Trigonal TiV5 from first principles

TiV5 was derived from NbV5 (P-3m1) by replacing Nb by Ti.

We optimised the atoms and lattice with plane-wave r2SCAN in our DFT code, keeping the symmetry. For comparison we relaxed it with the hybrid HSE06 (our DFT code).

Computing times, on virtual CPUs of a shared AMD EPYC server
Method | k-points | One run
r2SCAN (our DFT code) | 10×10×7 | 34 s on 1 CPU
r2SCAN+SOC (our DFT code) | 10×10×7 | 87 s on 1 CPU
HSE06 (our DFT code) | 8×8×6 | 34 s on 4 CPUs
One run is the wall time to compute the 6-atom cell from scratch, at fixed geometry with those k-points, plus any analysis of its bands, orbitals and charges, which differs between methods.

The plasma energy is the unscreened one, from the bands' slopes on the Fermi surface, which was sampled on a fine grid of its own, and not on the k-mesh. It is not the plasmon's energy, which is shifted by transitions between bands. Among metals that have been measured, Drude fits to optical data mostly come within 10% of such values for simple and noble metals. They are up to about 40% lower for transition metals and their compounds, and lower still for strongly correlated ones. The mean over directions is a root mean square. The product ρλ of resistivity and mean free path follows from the Fermi surface alone, which was sampled on a fine grid of its own, and not on the k-mesh. It assumes one mean free path λ for all electrons, and gives neither ρ nor λ by itself. The smaller it is, the less resistivity a thin film's or wire's surfaces add. As a guide to real films it is rough: among metals that have been measured, fits to resistivity against thickness match it for some, and are larger for most, at times tenfold. The mean over directions is a harmonic one. HSE06 tends to make a metal's bands too wide and its moments too large, so a GGA is often nearer to measurement.

The crystal is trigonal (P-3m1). Its primitive cell in JSON:
{"lattice_angstrom": [[4.232, 0.0, 0.0], [-2.116, 3.665, 0.0], [0.0, 0.0, 5.3558]], "species": ["V", "V", "V", "V", "V", "Ti"], "fractional": [[0.0, 0.0, 0.5], [0.3333, 0.6667, 0.1887], [0.6667, 0.3333, 0.8113], [0.3333, 0.6667, 0.6734], [0.6667, 0.3333, 0.3266], [0.0, 0.0, 0.0]]}

At 0 K, PBEsol in our DFT code finds an imaginary vibration in a supercell of 192 atoms, which may only come from too few k-points, though PBEsol in the program VASP finds no imaginary vibration at the zone centre. In r2SCAN it is unstable against its elements.

Property | Method and value
Formation energy (eV/atom) | r2SCAN gives 0.051, HSE06 gives 0.060
Volume per atom (Å³) | r2SCAN gives 13.85, HSE06 gives 13.68
Drude plasma energy (mean over directions), in eV | r2SCAN gives 5.32
Resistivity times mean free path, ρλ (mean over directions), in 10⁻¹⁶ Ω m² | r2SCAN gives 5.60

It has no band gap in r2SCAN, and the states at the Fermi level are mainly V d. It has none in HSE06 either.